Crystal record: TcPt3O6 (Cmmm)

This crystal was built from MnPt3O6 (Cmmm) by replacing Mn by Tc.

r2SCAN: meta-GGA DFT (our DFT code), gave the structure
HSE06: hybrid DFT (our DFT code), relaxed for itself
PBEsol: plane-wave DFT (our DFT code), relaxed for itself
MACE-MPA-0: machine-learned potential, relaxed for itself

Computing times, on virtual CPUs of a shared AMD EPYC server
Method | k-points | One run
r2SCAN (our DFT code) | 5×5×9 | 34 s on 1 CPU
r2SCAN (VASP) | 5×5×9 | not given
PBEsol (our DFT code) | 5×5×9 | 29 s on 1 CPU
r2SCAN+rVV10 (our DFT code) | 5×5×9 | 66 s on 1 CPU
HSE06 (our DFT code) | 5×5×9 | 45 s on 6 CPUs
MACE-MPA-0 | n/a | under 1 s on 1 CPU
PBEsol+DMFT (w2dynamics) | 10×6×6 | not given
One run is the wall time to compute the 10-atom cell from scratch, at fixed geometry with those k-points, plus any analysis of its bands, orbitals and charges, which differs between methods. DMFT's k-points and times are for primitive cells, which can have fewer atoms, and one run covers its bands and all the iterations of its loop.

A machine-learned potential finds that this structure, once disturbed, distorts and gains at least 12 meV per atom. HSE06 tends to make a metal's bands too wide and its moments too large, so a GGA is often nearer to measurement. The density of states is a broadened average over interpolated bands, and can be 20% or more from the value at the Fermi level itself.

The crystal is orthorhombic, Cmmm (No. 65), with a = 6.744 Å, b = 9.798 Å, c = 3.426 Å. Its sites are O 4j (0, 0.134, 1/2), 8p (0.271, 0.126, 0); Tc 2a (0, 0, 0); Pt 2b (0, 1/2, 0), 4f (1/4, 1/4, 1/2).

Property | r2SCAN | HSE06 | PBEsol | MACE-MPA-0
Formation energy (eV/atom) | −0.638 | −0.519 | −0.557 | n/a
Volume per atom (Å³) | 11.32 | 11.14 | 11.16 | 11.80
Bulk modulus (GPa) | n/a | 258 | 249 | 179
Density of states at E_F (states/eV per atom) | 0.32 | 0.17 | 0.45 | n/a
Shear modulus (GPa) | n/a | 104 | 52 | 39
Debye temperature from elasticity (K) | n/a | 447 | 319 | 280
Highest phonon at Γ (cm⁻¹) | n/a | 737 | 672 | 497

It has no band gap in r2SCAN, and the states at the Fermi level are mainly Pt d and Tc d. It has none in HSE06 either. Dynamical mean-field theory (PBEsol+DMFT in w2dynamics; U = 4.2 eV and J = 0.58 eV on Tc d; a static U of 8 eV on O p) describes the paramagnet at 600 K. Such results depend on U and J, and some true Mott insulators stay metals. The paramagnet is a Fermi liquid. It has a mass enhancement of 1.0 and no large unscreened d moment.

At 0 K, PBEsol finds no imaginary vibration at the zone centre.